Trigonal HfSnC2 from first principles

This crystal was derived from HfSiC2 (P3m1; itself made from SiC by substitution) by replacing Si by Sn.

The geometry is from PBE (VASP, 520 eV cutoff) under symmetry constraints. Single-point runs followed with the hybrid HSE06@PBE (GPAW) and r2SCAN (VASP). Values from the machine-learned potential PET-OMat-S follow a separate relaxation.

Computing times, on virtual CPUs of a shared server
Method | k-points | One run
PBE (VASP) | 11×11×2 | not given
r2SCAN (VASP) | 11×11×2 | not given
HSE06@PBE (GPAW) | 6×6×1 | 3.2 min on 4 CPUs
PET-OMat-S | n/a | under 1 s on 1 CPU
One run is the wall time to compute the 12-atom cell from scratch, at fixed geometry with those k-points, plus any analysis of its bands, orbitals and charges, which differs between methods.

The HSE06@PBE k-mesh misses a band edge, which was reached by a step of 0.17 eV along the PBE bands. The formation energy's elemental references include diamond-cubic C.

The crystal is trigonal (P3m1). Its primitive cell in extended XYZ format, in Å:
12
Lattice="3.6017 0 0 -1.8008 3.1191 0 0 0 17.3032" pbc="T T T"
C 0 0 15.111
C 0 0 6.499
C 0 2.079 12.147
C 1.801 1.04 3.691
C 1.801 1.04 9.268
C 0 2.079 0.74
Sn 0 2.079 14.367
Sn 0 2.079 2.958
Sn 0 0 0.019
Hf 1.801 1.04 5.876
Hf 1.801 1.04 11.451
Hf 0 0 8.648

Hf has 4 C at 2.15 to 2.19 Å; Sn has 4 C at 2.20 to 2.22 Å.

Property | Method and value
Band gap (eV) | PBE gives 0.71, HSE06@PBE gives 1.38, r2SCAN gives 0.91
Formation energy (eV/atom) | PBE gives 0.179, PET-OMat-S gives 0.183
Volume per atom (Å³) | PBE gives 16.20, PET-OMat-S gives 16.21
Bulk modulus (GPa) | PET-OMat-S gives 137
Harmonic-mean electron mass (m_e) | PBE gives 0.542
Harmonic-mean hole mass (m_e) | PBE gives 0.38

In PBE the gap is indirect; the valence edge is mainly C p; the conduction edge is mainly Hf d.

At 0 K, PET-OMat-S finds no imaginary vibration in a supercell of 48 atoms. In PBE it is unstable against its elements.